Crystal record: CdCaO2 (P-3m1)

This crystal was modelled from CdZnO2 (P3m1; itself made from ZnO by substitution) by replacing Zn by Ca.

Structure relaxed by PBEsol in the program VASP. Relaxed separately: the machine-learned potential PET-OMat-S.

Computing times, on virtual CPUs of a shared server
Method | k-points | One run
PBEsol (VASP) | 12×12×3 | 2.9 min on 1 CPU
PET-OMat-S | n/a | under 1 s on 1 CPU
One run is the wall time to compute the 8-atom cell from scratch, at fixed geometry with those k-points, plus any analysis of its bands, orbitals and charges, which differs between methods.

The cell's proportions changed by 39% as it relaxed.

{"space_group": "P-3m1 (No. 164)", "abc_angstrom": [3.932, 3.932, 9.383], "angles": [90, 90, 120], "sites": [["O", "2d", 0.6667, 0.3333, 0.3779], ["O", "2d", 0.3333, 0.6667, 0.1228], ["Ca", "2d", 0.6667, 0.3333, 0.13], ["Cd", "2d", 0.3333, 0.6667, 0.3756]]}

Ca has 5 O at 2.27 to 2.37 Å; Cd has 5 O at 2.27 to 2.37 Å.

Property | Method and value
Band gap (eV) | PBEsol gives 1.16
Formation energy (eV/atom) | PBEsol gives −2.025
Volume per atom (Å³) | PBEsol gives 15.70, PET-OMat-S gives 16.38
Bulk modulus (GPa) | PET-OMat-S gives 92
Harmonic-mean electron mass (m_e) | PBEsol gives 0.285

In PBEsol the gap is indirect; the valence edge is mainly O p; the conduction edge is mainly Cd s, O p and O s.

At 0 K, PET-OMat-S finds no imaginary vibration in a supercell of 32 atoms.